Zr4Ta4Rh (I4/mmm)

This crystal was built from Nb8Rh (I4/mmm) by replacing Nb by Zr, then replacing 50% of the Zr by Ta in an ordered pattern. Relaxed with r2SCAN (VASP) in place of r2SCAN (our DFT code), this cell has proportions that differ by 3%, so its geometry is uncertain.

r2SCAN: meta-GGA DFT (our DFT code), gave the structure
HSE06: hybrid DFT (our DFT code), relaxed for itself
PBEsol: plane-wave DFT (our DFT code), relaxed for itself
PET-OMat-S: machine-learned potential, relaxed for itself

Computing times, on virtual CPUs of a shared AMD EPYC server
Method | k-points | One run
r2SCAN (our DFT code) | 10×10×10 | 1.9 min on 1 CPU
r2SCAN (VASP) | 10×10×10 | not given
PBEsol (our DFT code) | 10×10×10 | 70 s on 1 CPU
r2SCAN-L (VASP) | 10×10×10 | not given
r2SCAN+SOC (our DFT code) | 10×10×10 | 84 s on 4 CPUs
HSE06 (our DFT code) | 10×10×10 | 78 s on 16 CPUs
HSE12s (our DFT code) | 10×10×10 | 82 s on 16 CPUs
PET-OMat-S | n/a | under 1 s on 1 CPU
One run is the wall time to compute the 9-atom cell from scratch, at fixed geometry with those k-points, plus any analysis of its bands, orbitals and charges, which differs between methods.

HSE06 tends to make a metal's bands too wide and its moments too large, so a GGA is often nearer to measurement. The density of states is a broadened average over interpolated bands, and can be 20% or more from the value at the Fermi level itself.

Method | Formation energy (eV/atom) | Volume per atom (Å³) | Bulk modulus (GPa) | Density of states within 0.4 eV of E_F (states/eV per atom)
r2SCAN | 0.054 | 19.24 | n/a | 1.22
HSE06 | 0.052 | 19.26 | n/a | 0.91
PBEsol | 0.016 | 18.68 | n/a | 1.23
PET-OMat-S | 0.028 | 19.41 | 134 | n/a

It has no band gap in r2SCAN, and the states at the Fermi level are mainly Zr d and Ta d. It has none in HSE06 or HSE12s either.

At 0 K, PET-OMat-S finds no imaginary vibration in a supercell of 36 atoms. In r2SCAN it is unstable against its elements.

data_Zr4Ta4Rh
_symmetry_space_group_name_H-M 'I4/mmm'
_symmetry_Int_Tables_number 139
_cell_length_a 10.282
_cell_length_b 10.282
_cell_length_c 3.275
_cell_angle_alpha 90
_cell_angle_beta 90
_cell_angle_gamma 90
loop_
_atom_site_label
_atom_site_fract_x
_atom_site_fract_y
_atom_site_fract_z
Ta1 0.337 0.337 0
Zr1 0 0.3211 0
Rh1 0 0 0